Crystal record: TlPbFCl2 (P21/m)

This crystal was modelled from TlCdFBr2 (P21/m) by replacing Br by Cl, then replacing Cd by Pb.

How was it computed?
We optimised the atoms and lattice with plane-wave r2SCAN+rVV10 in our DFT code, keeping the symmetry. We then ran the hybrid HSE06 (our DFT code) and mTASK (VASP) on the result. For comparison we relaxed it with rVV10 (our DFT code).

Computing times, on virtual CPUs of a shared AMD EPYC server
Method | k-points | One run
r2SCAN+rVV10 (our DFT code) | 4×7×4 | 56 s on 1 CPU
r2SCAN+rVV10 (VASP) | 4×7×4 | not given
rVV10 (our DFT code) | 4×7×4 | 44 s on 1 CPU
SCAN (VASP) | 4×7×4 | not given
mTASK (VASP) | 4×7×4 | not given
HISS (our DFT code) | 3×4×2 | 72 s on 1 CPU
HSE06 (our DFT code) | 3×4×2 | 65 s on 1 CPU
HSE06+BSE (VASP) | 4×7×3 | not given
One run is the wall time to compute the 10-atom cell from scratch, at fixed geometry with those k-points, plus any analysis of its bands, orbitals and charges, which differs between methods. The time of a method with +BSE in its name includes its semilocal bands and screening, but not the run whose gap it borrows.

Spin-orbit coupling is left out of the properties listed below, though the crystal holds Pb and Tl. mTASK is a more strongly nonlocal form of the meta-GGA TASK, made for the gaps of low-dimensional materials.

Where are the atoms?
Monoclinic, P21/m (No. 11), with a = 7.712 Å, b = 4.331 Å, c = 7.954 Å, β = 104.9°
F 2e (0.068, 1/4, 0.160)
Cl 2e (0.204, 3/4, 0.529), 2e (0.398, 3/4, 0.137)
Pb 2e (0.332, 1/4, 0.345)
Tl 2e (0.146, 1/4, 0.836)

Tl has 3 F at 2.73 to 2.80 Å; Pb has 4 Cl at 2.85 to 2.92 and 1 F at 2.18 Å.

What does the calculation predict?
Property | Method and value
Band gap (eV) | r2SCAN+rVV10 gives 3.57, HSE06 gives 4.09, rVV10 gives 2.92, mTASK gives 5.26
Formation energy (eV/atom) | r2SCAN+rVV10 gives −1.647, rVV10 gives −1.585
Volume per atom (Å³) | r2SCAN+rVV10 gives 25.67, rVV10 gives 26.80
Bulk modulus (GPa) | rVV10 gives 23
Harmonic-mean electron mass (m_e) | r2SCAN+rVV10 gives 0.570, rVV10 gives 0.565
Harmonic-mean hole mass (m_e) | rVV10 gives 1.01
Shear modulus (GPa) | rVV10 gives 8
Highest TO phonon at Γ (cm⁻¹) | r2SCAN+rVV10 gives 380, rVV10 gives 342

In r2SCAN+rVV10 the gap is indirect; the valence edge is mainly Cl p and Tl s; the conduction edge is mainly Pb p. Excitons were added by the Bethe-Salpeter equation (HSE06+BSE, in VASP), on r2SCAN bands moved rigidly to the gap of HSE06. The equation's k-mesh and limited bands can put its refractive index 5% off, or 10% near the absorption edge. HSE06's gap is often 1 to 3 eV too narrow in a wide-gap crystal, and about 1 eV in a thin film, which puts the excitons too low by as much, and an index up to 15% too high. In HSE06+BSE, the mean refractive index at 589 nm is 2.34.

What is known of its stability?
At 0 K, r2SCAN+rVV10 finds no imaginary vibration at the zone centre.